Relaxed structures: CoB

Superlattices of CoB and PdB were built with (010) interfaces. Each has n planes of Co and then n of Pd, and n was varied. Each stands free: its atoms and lattice relaxed, so the two kinds of layer share one in-plane lattice. The two pure crystals are given unstrained, in the same structure.

CoB (Pnma), relaxed in PBEsol:
{"group": "Pnma", "cell": {"a": 5.078, "b": 3.051, "c": 3.882}, "sites": [["B", "4c", 0.0326, 0.25, 0.6263], ["Co", "4c", 0.1767, 0.25, 0.1285]]}

CoPdB2 (Pmc21), 1 + 1 superlattice, relaxed in PBEsol:
{"group": "Pmc2_1", "cell": {"a": 3.019, "b": 4.199, "c": 5.638}, "sites": [["B", "2a", 0, 0.1027, 0.9677], ["B", "2b", 0.5, 0.3209, 0.0212], ["Co", "2b", 0.5, 0.1109, 0.6828], ["Pd", "2a", 0, 0.3847, 0.3283]]}

CoPdB2 (Pmc21), 1 + 1 superlattice, relaxed in r2SCAN:
{"group": "Pmc2_1", "cell": {"a": 3.013, "b": 4.244, "c": 5.679}, "sites": [["B", "2a", 0, 0.0997, 0.9683], ["B", "2b", 0.5, 0.3132, 0.0184], ["Co", "2b", 0.5, 0.1059, 0.6832], ["Pd", "2a", 0, 0.3886, 0.3301]]}

CoPdB2 (Pmc21), 1 + 1 superlattice, relaxed in HSE06:
{"group": "Pmc2_1", "cell": {"a": 2.994, "b": 4.219, "c": 5.693}, "sites": [["B", "2a", 0, 0.0928, 0.9697], ["B", "2b", 0.5, 0.3116, 0.0164], ["Co", "2b", 0.5, 0.0995, 0.6813], ["Pd", "2a", 0, 0.3934, 0.3326]]}

CoPdB2 (P21/c), 2 + 2 superlattice, relaxed in r2SCAN:
{"group": "P2_1/c", "cell": {"a": 6.163, "b": 4.042, "c": 5.785, "beta": 90.46}, "sites": [["B", "4e", 0.1116, 0.6175, 0.9641], ["B", "4e", 0.3569, 0.1216, 0.5245], ["Co", "4e", 0.1163, 0.1278, 0.824], ["Pd", "4e", 0.3668, 0.6198, 0.6712]]}

PdB (Pnma), unstable to distortion according to a learned potential, relaxed in PBEsol:
{"group": "Pnma", "cell": {"a": 6.165, "b": 3.095, "c": 4.267}, "sites": [["B", "4c", 0.0294, 0.25, 0.5935], ["Pd", "4c", 0.176, 0.25, 0.105]]}

PdB (Pnma), unstable to distortion according to a learned potential, relaxed in HSE06:
{"group": "Pnma", "cell": {"a": 6.18, "b": 3.105, "c": 4.337}, "sites": [["B", "4c", 0.0248, 0.25, 0.578], ["Pd", "4c", 0.1768, 0.25, 0.11]]}
